Relaxed structures: ZnS

In ZnS, a fraction x of the Zn atoms was replaced by Cd. Every composition used one cell of 12 atoms with 6 of these sites, and the atoms and the lattice relaxed.

Zn2CdS3 (Cmc21), relaxed in LDA (CP2K):
{"group": "Cmc2_1", "cell": {"a": 11.596, "b": 6.695, "c": 6.317}, "sites": [["Cd", "4a", 0, 0.3272, 0.4985], ["S", "4a", 0, 0.3104, 0.896], ["S", "8b", 0.1783, 0.156, 0.365], ["Zn", "8b", 0.1701, 0.1628, 0.0003]]}

ZnCd2S3 (Cmc21), relaxed in PBEsol (VASP):
{"group": "Cmc2_1", "cell": {"a": 12.039, "b": 6.954, "c": 6.529}, "sites": [["Cd", "8b", 0.1631, 0.1703, 0.9991], ["S", "4a", 0, 0.3542, 0.8558], ["S", "8b", 0.1568, 0.1767, 0.3861], ["Zn", "4a", 0, 0.3397, 0.4987]]}

ZnCd2S3 (Cmc21), relaxed in LDA (CP2K):
{"group": "Cmc2_1", "cell": {"a": 11.952, "b": 6.904, "c": 6.495}, "sites": [["Cd", "8b", 0.163, 0.1698, 0.5007], ["S", "4a", 0, 0.3548, 0.6452], ["S", "8b", 0.1563, 0.1778, 0.1139], ["Zn", "4a", 0, 0.3407, 0.0007]]}

ZnCd5S6 (P31m), relaxed in PBEsol (VASP):
{"group": "P31m", "cell": {"a": 7.048, "c": 6.635}, "sites": [["Cd", "2b", "1/3", "2/3", 0.498], ["Cd", "3c", 0, 0.6739, 0.0012], ["S", "1a", 0, 0, 0.8489], ["S", "2b", "1/3", "2/3", 0.879], ["S", "3c", 0, 0.6867, 0.3819], ["Zn", "1a", 0, 0, 0.4979]]}

ZnCd5S6 (P31m), relaxed in LDA (CP2K):
{"group": "P31m", "cell": {"a": 6.999, "c": 6.608}, "sites": [["Cd", "2b", "1/3", "2/3", 0.4983], ["Cd", "3c", 0, 0.6744, 0.0017], ["S", "1a", 0, 0, 0.8471], ["S", "2b", "1/3", "2/3", 0.8788], ["S", "3c", 0, 0.6878, 0.3819], ["Zn", "1a", 0, 0, 0.4978]]}
